Relaxed structures: MnPdAs

One point defect at a time was put into MnPdAs: Mn-on-As antisite (next to 6 Mn and 3 Pd); Pd-on-As antisite (next to 6 Mn and 3 Pd); As vacancy (next to 3 Mn and 6 Pd). The perfect cell has 27 atoms. Its lattice was held, and the atoms relaxed.

MnPdAs (P31m), spin-polarized, relaxed in PBE (VASP):
{"group": "P31m", "cell": {"a": 6.662, "c": 3.753}, "sites": [["As", "1a", 0, 0, 0.5006], ["As", "2b", "1/3", "2/3", 0.9985], ["Mn", "3c", 0, 0.5944, 0.4998], ["Pd", "3c", 0, 0.2624, 0.0009]]}

A neutral Mn-on-As antisite (next to 6 Mn and 3 Pd) in MnPdAs (P31m), 27-atom cell, spin-polarized, relaxed in PBE (VASP):
{"group": "R3", "cell": {"a": 11.539, "c": 11.258}, "sites": [["As", "3a", 0, 0, 0.0118], ["As", "3a", 0, 0, 0.4061], ["As", "9b", 0.0006, 0.325, 0.1657], ["As", "9b", 0.0008, 0.6685, 0.6685], ["Mn", "3a", 0, 0, 0.6271], ["Mn", "9b", 0.1753, 0.1149, 0.8226], ["Mn", "9b", 0.1788, 0.7425, 0.1703], ["Mn", "9b", 0.1941, 0.7291, 0.8369], ["Pd", "9b", 0.0821, 0.2343, 0.337], ["Pd", "9b", 0.0862, 0.2466, 0.6634], ["Pd", "9b", 0.0872, 0.2429, 0.9925]]}

A neutral Pd-on-As antisite (next to 6 Mn and 3 Pd) in MnPdAs (P31m), 27-atom cell, spin-polarized, relaxed in PBE (VASP):
{"group": "R3", "cell": {"a": 11.539, "c": 11.258}, "sites": [["As", "3a", 0, 0, 0.3847], ["As", "3a", 0, 0, 0.9895], ["As", "9b", 0.0015, 0.6723, 0.343], ["As", "9b", 0.0167, 0.2683, 0.1612], ["Mn", "9b", 0.1576, 0.1489, 0.1817], ["Mn", "9b", 0.1756, 0.7388, 0.1858], ["Mn", "9b", 0.177, 0.1132, 0.8028], ["Pd", "3a", 0, 0, 0.6249], ["Pd", "9b", 0.0617, 0.4878, 0.3268], ["Pd", "9b", 0.0758, 0.2485, 0.3884], ["Pd", "9b", 0.0825, 0.512, 0.6106]]}

A neutral As vacancy (next to 3 Mn and 6 Pd) in MnPdAs (P31m), 27-atom cell, spin-polarized, relaxed in PBE (VASP):
{"group": "R3m", "cell": {"a": 11.539, "c": 11.258}, "sites": [["As", "3a", 0, 0, 0.1479], ["As", "3a", 0, 0, 0.5181], ["As", "18c", 0.0004, 0.3349, 0.6672], ["Mn", "9b", 0.1955, 0.3909, 0.5017], ["Mn", "9b", 0.1989, 0.3978, 0.1697], ["Mn", "9b", 0.203, 0.4059, 0.8293], ["Pd", "9b", 0.0838, 0.1676, 0.9656], ["Pd", "9b", 0.0839, 0.1678, 0.6991], ["Pd", "9b", 0.0851, 0.1703, 0.3338]]}
